Relaxed structures: TiPtGe

In TiPtGe, a fraction x of the Pt atoms was replaced by Ni. Every composition used one cell of 12 atoms with 4 of these sites, and the atoms and the lattice relaxed.

Ti4NiPt3Ge4 (P-43m), relaxed in r2SCAN (VASP):
{"group": "P-43m", "cell": {"a": 5.874}, "sites": [["Ge", "4e", 0.2571, 0.2571, 0.2571], ["Ni", "1b", 0.5, 0.5, 0.5], ["Pt", "3d", 0, 0, 0.5], ["Ti", "4e", 0.2573, 0.2573, 0.7427]]}

Ti4NiPt3Ge4 (P-43m), relaxed in LDA (Quantum ESPRESSO):
{"group": "P-43m", "cell": {"a": 5.795}, "sites": [["Ge", "4e", 0.2576, 0.2576, 0.2576], ["Ni", "1b", 0.5, 0.5, 0.5], ["Pt", "3d", 0, 0, 0.5], ["Ti", "4e", 0.2576, 0.2576, 0.7424]]}

Ti4NiPt3Ge4 (P-43m), relaxed in MS0 (VASP):
{"group": "P-43m", "cell": {"a": 5.848}, "sites": [["Ge", "4e", 0.2558, 0.2558, 0.2558], ["Ni", "1b", 0.5, 0.5, 0.5], ["Pt", "3d", 0, 0, 0.5], ["Ti", "4e", 0.2574, 0.2574, 0.7426]]}

Ti2NiPtGe2 (P-4m2), relaxed in LDA (Quantum ESPRESSO):
{"group": "P-4m2", "cell": {"a": 4.013, "c": 5.792}, "sites": [["Ge", "2g", 0, 0.5, 0.7643], ["Ni", "1b", 0.5, 0.5, 0], ["Pt", "1d", 0, 0, 0.5], ["Ti", "2g", 0, 0.5, 0.234]]}

Ti2NiPtGe2 (P-4m2), relaxed in MS0 (VASP):
{"group": "P-4m2", "cell": {"a": 4.053, "c": 5.845}, "sites": [["Ge", "2g", 0, 0.5, 0.7631], ["Ni", "1b", 0.5, 0.5, 0], ["Pt", "1d", 0, 0, 0.5], ["Ti", "2g", 0, 0.5, 0.2347]]}

Ti4Ni3PtGe4 (P-43m), relaxed in r2SCAN (VASP):
{"group": "P-43m", "cell": {"a": 5.712}, "sites": [["Ge", "4e", 0.2561, 0.2561, 0.7439], ["Ni", "3c", 0, 0.5, 0.5], ["Pt", "1a", 0, 0, 0], ["Ti", "4e", 0.2578, 0.2578, 0.2578]]}

Ti4Ni3PtGe4 (P-43m), relaxed in LDA (Quantum ESPRESSO):
{"group": "P-43m", "cell": {"a": 5.631}, "sites": [["Ge", "4e", 0.2565, 0.2565, 0.7435], ["Ni", "3c", 0, 0.5, 0.5], ["Pt", "1a", 0, 0, 0], ["Ti", "4e", 0.2581, 0.2581, 0.2581]]}

Ti4Ni3PtGe4 (P-43m), relaxed in MS0 (VASP):
{"group": "P-43m", "cell": {"a": 5.692}, "sites": [["Ge", "4e", 0.2546, 0.2546, 0.7454], ["Ni", "3c", 0, 0.5, 0.5], ["Pt", "1a", 0, 0, 0], ["Ti", "4e", 0.2584, 0.2584, 0.2584]]}

TiNiGe (F-43m), relaxed in MS0 (VASP):
{"group": "F-43m", "cell": {"a": 5.603}, "sites": [["Ge", "4b", 0, 0, 0.5], ["Ni", "4d", 0.25, 0.25, 0.75], ["Ti", "4a", 0, 0, 0]]}
